Relaxed structures: MgZn3S4

In MgZn3S4, every S atom was replaced by O, Se or Te. Each began in the structure of MgZn3S4, and the atoms and the lattice relaxed within its symmetry.

MgZn3S4 (Pm), relaxed in PBEsol+U (VASP):
{"group": "Pm", "cell": {"a": 6.235, "b": 3.809, "c": 6.628, "beta": 90.05}, "sites": [["Mg", "1a", 0.0004, 0, 0.0005], ["S", "1a", 0.3916, 0, 0.0018], ["S", "1a", 0.8717, 0, 0.3449], ["S", "1b", 0.3727, 0.5, 0.4993], ["S", "1b", 0.8682, 0.5, 0.8195], ["Zn", "1a", 0.501, 0, 0.3375], ["Zn", "1b", 0.0007, 0.5, 0.4991], ["Zn", "1b", 0.5003, 0.5, 0.8293]]}

MgZn3S4 (Pm), relaxed in vdW-DF3-opt1 (Quantum ESPRESSO):
{"group": "Pm", "cell": {"a": 6.293, "b": 3.835, "c": 6.662, "beta": 90.04}, "sites": [["Mg", "1a", 0.0006, 0, 0], ["S", "1a", 0.3884, 0, 0.0014], ["S", "1a", 0.872, 0, 0.3429], ["S", "1b", 0.3729, 0.5, 0.4993], ["S", "1b", 0.8691, 0.5, 0.822], ["Zn", "1a", 0.5016, 0, 0.3371], ["Zn", "1b", 0.0011, 0.5, 0.4993], ["Zn", "1b", 0.5008, 0.5, 0.8297]]}

MgZn3S4 (Pm), relaxed in r2SCAN+D3(BJ)-ATM (our DFT code):
{"group": "Pm", "cell": {"a": 6.286, "b": 3.84, "c": 6.667, "beta": 90.03}, "sites": [["Mg", "1a", 0.0003, 0, 0.9999], ["S", "1a", 0.3875, 0, 0.0012], ["S", "1a", 0.8727, 0, 0.3421], ["S", "1b", 0.3733, 0.5, 0.4993], ["S", "1b", 0.8701, 0.5, 0.823], ["Zn", "1a", 0.5013, 0, 0.3368], ["Zn", "1b", 0.0007, 0.5, 0.4994], ["Zn", "1b", 0.5008, 0.5, 0.83]]}

MgZn3S4 (Pm), relaxed in HSE06 (our DFT code):
{"group": "Pm", "cell": {"a": 6.332, "b": 3.878, "c": 6.729, "beta": 90.03}, "sites": [["Mg", "1a", 0.9999, 0, 0.9997], ["S", "1a", 0.3865, 0, 0.001], ["S", "1a", 0.8734, 0, 0.3411], ["S", "1b", 0.3738, 0.5, 0.4993], ["S", "1b", 0.8711, 0.5, 0.8243], ["Zn", "1a", 0.501, 0, 0.3363], ["Zn", "1b", 0.0001, 0.5, 0.4996], ["Zn", "1b", 0.5007, 0.5, 0.8304]]}

MgZn3S4 (Pm), relaxed in PBEsol+D3(BJ) (SIESTA):
{"group": "Pm", "cell": {"a": 6.261, "b": 3.826, "c": 6.645, "beta": 90.05}, "sites": [["Mg", "1a", 0.0013, 0, 0.9999], ["S", "1a", 0.389, 0, 0.0018], ["S", "1a", 0.8726, 0, 0.3423], ["S", "1b", 0.3729, 0.5, 0.499], ["S", "1b", 0.8694, 0.5, 0.8226], ["Zn", "1a", 0.5013, 0, 0.3378], ["Zn", "1b", 0.0004, 0.5, 0.4991], ["Zn", "1b", 0.4997, 0.5, 0.8292]]}

MgZn3O4 (Pm), relaxed in PBEsol+U (VASP):
{"group": "Pm", "cell": {"a": 5.106, "b": 3.207, "c": 5.532, "beta": 90.01}, "sites": [["Mg", "1a", 0.9962, 0, 0.9984], ["O", "1a", 0.3841, 0, 0.9998], ["O", "1a", 0.8786, 0, 0.3364], ["O", "1b", 0.3774, 0.5, 0.4991], ["O", "1b", 0.8782, 0.5, 0.8306], ["Zn", "1a", 0.4979, 0, 0.3352], ["Zn", "1b", 0.4993, 0.5, 0.8317], ["Zn", "1b", 0.9949, 0.5, 0.5007]]}

MgZn3O4 (Pm), relaxed in vdW-DF3-opt1 (Quantum ESPRESSO):
{"group": "Pm", "cell": {"a": 5.18, "b": 3.251, "c": 5.604, "beta": 90.0}, "sites": [["Mg", "1a", 0.9967, 0, 0.9978], ["O", "1a", 0.3789, 0, 0.9993], ["O", "1a", 0.8798, 0, 0.3324], ["O", "1b", 0.3779, 0.5, 0.4994], ["O", "1b", 0.8807, 0.5, 0.8348], ["Zn", "1a", 0.4981, 0, 0.3342], ["Zn", "1b", 0.5, 0.5, 0.8329], ["Zn", "1b", 0.9945, 0.5, 0.501]]}

MgZn3O4 (Pm), relaxed in HSE06 (our DFT code):
{"group": "Pm", "cell": {"a": 5.192, "b": 3.26, "c": 5.628, "beta": 90.0}, "sites": [["Mg", "1a", 0.0034, 0, 0.9982], ["O", "1a", 0.1195, 0, 0.3312], ["O", "1a", 0.6225, 0, 0.9993], ["O", "1b", 0.1185, 0.5, 0.8357], ["O", "1b", 0.6211, 0.5, 0.4997], ["Zn", "1a", 0.5023, 0, 0.3334], ["Zn", "1b", 0.0054, 0.5, 0.501], ["Zn", "1b", 0.5007, 0.5, 0.8333]]}

MgZn3Se4 (Pm), relaxed in r2SCAN (our DFT code):
{"group": "Pm", "cell": {"a": 6.642, "b": 4.048, "c": 7.03, "beta": 90.03}, "sites": [["Mg", "1a", 0.0009, 0, 0.9998], ["Se", "1a", 0.3875, 0, 0.0013], ["Se", "1a", 0.8724, 0, 0.3421], ["Se", "1b", 0.3729, 0.5, 0.4994], ["Se", "1b", 0.8697, 0.5, 0.823], ["Zn", "1a", 0.5015, 0, 0.3369], ["Zn", "1b", 0.0006, 0.5, 0.4995], ["Zn", "1b", 0.501, 0.5, 0.83]]}

MgZn3Se4 (Pm), relaxed in PBEsol+U (VASP):
{"group": "Pm", "cell": {"a": 6.579, "b": 4.009, "c": 6.974, "beta": 90.04}, "sites": [["Mg", "1a", 0.0011, 0, 0.0004], ["Se", "1a", 0.3909, 0, 0.0018], ["Se", "1a", 0.8715, 0, 0.3445], ["Se", "1b", 0.3725, 0.5, 0.4993], ["Se", "1b", 0.868, 0.5, 0.82], ["Zn", "1a", 0.5012, 0, 0.3375], ["Zn", "1b", 0.001, 0.5, 0.499], ["Zn", "1b", 0.5004, 0.5, 0.8294]]}

MgZn3Se4 (Pm), relaxed in vdW-DF3-opt1 (Quantum ESPRESSO):
{"group": "Pm", "cell": {"a": 6.607, "b": 4.011, "c": 6.97, "beta": 90.03}, "sites": [["Mg", "1a", 0.0012, 0, 0.9999], ["Se", "1a", 0.3878, 0, 0.0016], ["Se", "1a", 0.8716, 0, 0.3427], ["Se", "1b", 0.3726, 0.5, 0.4995], ["Se", "1b", 0.8686, 0.5, 0.822], ["Zn", "1a", 0.5021, 0, 0.3371], ["Zn", "1b", 0.0016, 0.5, 0.4992], ["Zn", "1b", 0.5013, 0.5, 0.8299]]}

MgZn3Se4 (Pm), relaxed in r2SCAN+D3(BJ)-ATM (our DFT code):
{"group": "Pm", "cell": {"a": 6.616, "b": 4.031, "c": 7.001, "beta": 90.03}, "sites": [["Mg", "1a", 0.001, 0, 0.9998], ["Se", "1a", 0.3874, 0, 0.0014], ["Se", "1a", 0.8723, 0, 0.342], ["Se", "1b", 0.3729, 0.5, 0.4994], ["Se", "1b", 0.8697, 0.5, 0.823], ["Zn", "1a", 0.5015, 0, 0.3369], ["Zn", "1b", 0.0008, 0.5, 0.4994], ["Zn", "1b", 0.5009, 0.5, 0.83]]}

MgZn3Se4 (Pm), relaxed in PBEsol+D3(BJ) (SIESTA):
{"group": "Pm", "cell": {"a": 6.59, "b": 4.029, "c": 6.989, "beta": 90.05}, "sites": [["Mg", "1a", 0.0021, 0, 0.9998], ["Se", "1a", 0.389, 0, 0.0016], ["Se", "1a", 0.8727, 0, 0.3417], ["Se", "1b", 0.3727, 0.5, 0.4988], ["Se", "1b", 0.8697, 0.5, 0.8237], ["Zn", "1a", 0.5012, 0, 0.3376], ["Zn", "1b", 0.4994, 0.5, 0.8293], ["Zn", "1b", 0.9999, 0.5, 0.4994]]}

MgZn3Te4 (Pm), relaxed in r2SCAN (our DFT code):
{"group": "Pm", "cell": {"a": 7.202, "b": 4.367, "c": 7.598, "beta": 90.03}, "sites": [["Mg", "1a", 0.0023, 0, 0.0002], ["Te", "1a", 0.3891, 0, 0.0016], ["Te", "1a", 0.8712, 0, 0.3432], ["Te", "1b", 0.372, 0.5, 0.4996], ["Te", "1b", 0.8682, 0.5, 0.8212], ["Zn", "1a", 0.5016, 0, 0.3375], ["Zn", "1b", 0.0013, 0.5, 0.499], ["Zn", "1b", 0.5009, 0.5, 0.8295]]}

MgZn3Te4 (Pm), relaxed in PBEsol+U (VASP):
{"group": "Pm", "cell": {"a": 7.131, "b": 4.324, "c": 7.533, "beta": 90.04}, "sites": [["Mg", "1a", 0.0027, 0, 0.0009], ["Te", "1a", 0.392, 0, 0.002], ["Te", "1a", 0.8704, 0, 0.3452], ["Te", "1b", 0.3717, 0.5, 0.4994], ["Te", "1b", 0.8668, 0.5, 0.8188], ["Zn", "1a", 0.5012, 0, 0.338], ["Zn", "1b", 0.0017, 0.5, 0.4985], ["Zn", "1b", 0.5002, 0.5, 0.829]]}

MgZn3Te4 (Pm), relaxed in vdW-DF3-opt1 (Quantum ESPRESSO):
{"group": "Pm", "cell": {"a": 7.15, "b": 4.328, "c": 7.535, "beta": 90.03}, "sites": [["Mg", "1a", 0.0027, 0, 0.0004], ["Te", "1a", 0.3898, 0, 0.0019], ["Te", "1a", 0.8707, 0, 0.3437], ["Te", "1b", 0.3718, 0.5, 0.4996], ["Te", "1b", 0.8675, 0.5, 0.8204], ["Zn", "1a", 0.5016, 0, 0.3378], ["Zn", "1b", 0.0017, 0.5, 0.4987], ["Zn", "1b", 0.5007, 0.5, 0.8293]]}

MgZn3Te4 (Pm), relaxed in HSE06 (our DFT code):
{"group": "Pm", "cell": {"a": 7.221, "b": 4.386, "c": 7.628, "beta": 90.02}, "sites": [["Mg", "1a", 0.0019, 0, 0.0002], ["Te", "1a", 0.3881, 0, 0.0015], ["Te", "1a", 0.8718, 0, 0.3424], ["Te", "1b", 0.3726, 0.5, 0.4996], ["Te", "1b", 0.8689, 0.5, 0.8221], ["Zn", "1a", 0.5014, 0, 0.3371], ["Zn", "1b", 0.0013, 0.5, 0.499], ["Zn", "1b", 0.5007, 0.5, 0.83]]}

MgZn3Se4 (Pm), held on the lattice of MgZn3S4, relaxed in r2SCAN (our DFT code):
{"group": "Pm", "cell": {"a": 6.309, "b": 3.855, "c": 6.693, "beta": 90.03}, "sites": [["Mg", "1a", 0.0008, 0, 0.9992], ["Se", "1a", 0.3862, 0, 0.0031], ["Se", "1a", 0.8727, 0, 0.3402], ["Se", "1b", 0.374, 0.5, 0.5003], ["Se", "1b", 0.8699, 0.5, 0.8221], ["Zn", "1a", 0.5013, 0, 0.3382], ["Zn", "1b", 0.0026, 0.5, 0.4969], ["Zn", "1b", 0.4991, 0.5, 0.8317]]}

MgZn3Se4 (Pm), held on the lattice of MgZn3S4, relaxed in PBEsol (our DFT code):
{"group": "Pm", "cell": {"a": 6.277, "b": 3.833, "c": 6.661, "beta": 90.04}, "sites": [["Mg", "1a", 0.0011, 0, 0.9979], ["Se", "1a", 0.3877, 0, 0.0051], ["Se", "1a", 0.8724, 0, 0.3397], ["Se", "1b", 0.374, 0.5, 0.5016], ["Se", "1b", 0.8687, 0.5, 0.8194], ["Zn", "1a", 0.5014, 0, 0.3401], ["Zn", "1b", 0.0031, 0.5, 0.4951], ["Zn", "1b", 0.4982, 0.5, 0.8329]]}

MgZn3Se4 (Pm), held on the lattice of MgZn3S4, relaxed in PBEsol+U (VASP):
{"group": "Pm", "cell": {"a": 6.234, "b": 3.809, "c": 6.628, "beta": 90.05}, "sites": [["Mg", "1a", 0.0016, 0, 0.9979], ["Se", "1a", 0.3903, 0, 0.006], ["Se", "1a", 0.8718, 0, 0.3407], ["Se", "1b", 0.3736, 0.5, 0.502], ["Se", "1b", 0.8677, 0.5, 0.8169], ["Zn", "1a", 0.501, 0, 0.3411], ["Zn", "1b", 0.003, 0.5, 0.4943], ["Zn", "1b", 0.4976, 0.5, 0.8328]]}

MgZn3Se4 (Pm), held on the lattice of MgZn3S4, relaxed in vdW-DF3-opt1 (Quantum ESPRESSO):
{"group": "Pm", "cell": {"a": 6.293, "b": 3.835, "c": 6.662, "beta": 90.04}, "sites": [["Mg", "1a", 0.0009, 0, 0.9986], ["Se", "1a", 0.3865, 0, 0.0041], ["Se", "1a", 0.8721, 0, 0.3403], ["Se", "1b", 0.3738, 0.5, 0.501], ["Se", "1b", 0.8687, 0.5, 0.8205], ["Zn", "1a", 0.5018, 0, 0.339], ["Zn", "1b", 0.0035, 0.5, 0.4961], ["Zn", "1b", 0.4991, 0.5, 0.8323]]}

MgZn3Se4 (Pm), held on the lattice of MgZn3S4, relaxed in HSE06 (our DFT code):
{"group": "Pm", "cell": {"a": 6.332, "b": 3.878, "c": 6.729, "beta": 90.03}, "sites": [["Mg", "1a", 0.0004, 0, 0.9995], ["Se", "1a", 0.3856, 0, 0.0026], ["Se", "1a", 0.8733, 0, 0.34], ["Se", "1b", 0.3745, 0.5, 0.5001], ["Se", "1b", 0.8707, 0.5, 0.8232], ["Zn", "1a", 0.501, 0, 0.3375], ["Zn", "1b", 0.0022, 0.5, 0.4974], ["Zn", "1b", 0.499, 0.5, 0.8316]]}
